Relaxed structures: ScOI

Sheets with different numbers of (100) layers were taken from layered ScOI, stacked as in the bulk. Each sheet stands free in vacuum, and its atoms and in-plane lattice relaxed.

A sheet of ScOI (C2/m), 1 layer, relaxed in HSE06+D3 (VASP):
12
Lattice="7.1947 0 0 0 3.8552 0 0 0 19.4816" pbc="T T F"
I 5.987 0 6.516
I 2.409 1.928 6.885
Sc 0.621 0 8.77
Sc 4.205 0 8.797
O 0.589 1.928 9.639
O 4.239 1.928 9.638
O 2.388 0 9.844
O 6.038 0 9.843
Sc 2.421 1.928 10.685
Sc 6.006 1.928 10.711
I 4.218 0 12.597
I 0.64 1.928 12.965

A sheet of ScOI (C2/m), 1 layer, relaxed in rVV10 (our DFT code):
12
Lattice="7.2618 0 0 0 3.893 0 0 0 19.4816" pbc="T T F"
I 6.043 0 6.492
I 2.432 1.947 6.848
Sc 0.625 0 8.762
Sc 4.246 0 8.788
O 0.593 1.947 9.631
O 4.279 1.947 9.635
O 2.41 0 9.847
O 6.095 0 9.85
Sc 2.442 1.947 10.694
Sc 6.063 1.947 10.719
I 4.256 0 12.633
I 0.646 1.947 12.989

A sheet of ScOI (C2/m), 1 layer, relaxed in r2SCAN+D3(BJ) (our DFT code):
12
Lattice="7.1922 0 0 0 3.8549 0 0 0 19.4816" pbc="T T F"
I 5.985 0 6.521
I 2.408 1.927 6.891
Sc 0.62 0 8.772
Sc 4.204 0 8.798
O 0.587 1.927 9.638
O 4.238 1.927 9.638
O 2.386 0 9.844
O 6.037 0 9.844
Sc 2.42 1.927 10.683
Sc 6.004 1.927 10.71
I 4.216 0 12.591
I 0.639 1.927 12.961

A sheet of ScOI (C2/m), 2 layers, relaxed in HSE06+D3 (VASP):
24
Lattice="7.1919 0 0 0 3.8534 0 0 0 29.1054" pbc="T T F"
I 5.983 0 6.372
I 2.407 1.927 6.74
Sc 0.619 0 8.626
Sc 4.203 0 8.652
O 0.586 1.927 9.494
O 4.236 1.927 9.492
O 2.386 0 9.699
O 6.034 0 9.7
Sc 2.419 1.927 10.54
Sc 6.002 1.927 10.568
I 4.21 0 12.452
I 0.641 1.927 12.817
I 5.415 1.927 16.289
I 1.845 0 16.653
Sc 0.054 1.927 18.537
Sc 3.636 1.927 18.566
O 0.022 0 19.405
O 3.67 0 19.406
O 1.82 1.927 19.614
O 5.47 1.927 19.612
Sc 1.853 0 20.454
Sc 5.437 0 20.48
I 3.649 1.927 22.365
I 0.072 0 22.734

A sheet of ScOI (C2/m), 2 layers, relaxed in rVV10 (our DFT code):
24
Lattice="7.2668 0 0 0 3.8933 0 0 0 29.1054" pbc="T T F"
I 6.036 0 6.505
I 2.424 1.947 6.86
Sc 0.614 0 8.774
Sc 4.239 0 8.8
O 0.581 1.947 9.64
O 4.272 1.947 9.645
O 2.4 0 9.855
O 6.088 0 9.865
Sc 2.434 1.947 10.7
Sc 6.057 1.947 10.73
I 4.239 0 12.647
I 0.643 1.947 12.991
I 5.476 1.947 16.114
I 1.88 0 16.458
Sc 0.062 1.947 18.375
Sc 3.685 1.947 18.405
O 0.03 0 19.241
O 3.718 0 19.25
O 1.846 1.947 19.46
O 5.538 1.947 19.465
Sc 1.88 0 20.305
Sc 5.505 0 20.332
I 3.695 1.947 22.245
I 0.083 0 22.6

A sheet of ScOI (C2/m), 2 layers, relaxed in r2SCAN+D3(BJ) (our DFT code):
24
Lattice="7.1938 0 0 0 3.8536 0 0 0 29.1054" pbc="T T F"
I 5.977 0 6.521
I 2.4 1.927 6.89
Sc 0.611 0 8.771
Sc 4.197 0 8.798
O 0.577 1.927 9.635
O 4.232 1.927 9.636
O 2.378 0 9.841
O 6.03 0 9.845
Sc 2.413 1.927 10.679
Sc 5.997 1.927 10.709
I 4.203 0 12.59
I 0.638 1.927 12.95
I 5.419 1.927 16.156
I 1.855 0 16.515
Sc 0.06 1.927 18.397
Sc 3.645 1.927 18.427
O 0.028 0 19.26
O 3.68 0 19.265
O 1.825 1.927 19.47
O 5.48 1.927 19.47
Sc 1.86 0 20.308
Sc 5.447 0 20.334
I 3.657 1.927 22.215
I 0.08 0 22.584
